Relaxed structures: YGa4AlN6

In YGa4AlN6, every Y atom was replaced by Sc, As, Sb or Bi. Each began in the structure of YGa4AlN6, and the atoms and the lattice relaxed within its symmetry.

SbGa4AlN6 (P3m1), held on the lattice of YGa4AlN6, relaxed in PBE (VASP):
{"group": "P3m1", "cell": {"a": 3.284, "c": 16.153}, "sites": [["Al", "1a", 0, 0, 0.998], ["Ga", "1a", 0, 0, 0.3075], ["Ga", "1a", 0, 0, 0.689], ["Ga", "1b", "1/3", "2/3", 0.1507], ["Ga", "1b", "1/3", "2/3", 0.8455], ["N", "1a", 0, 0, 0.1162], ["N", "1a", 0, 0, 0.4301], ["N", "1a", 0, 0, 0.8122], ["N", "1b", "1/3", "2/3", 0.2738], ["N", "1b", "1/3", "2/3", 0.6569], ["N", "1b", "1/3", "2/3", 0.9686], ["Sb", "1b", "1/3", "2/3", 0.5016]]}
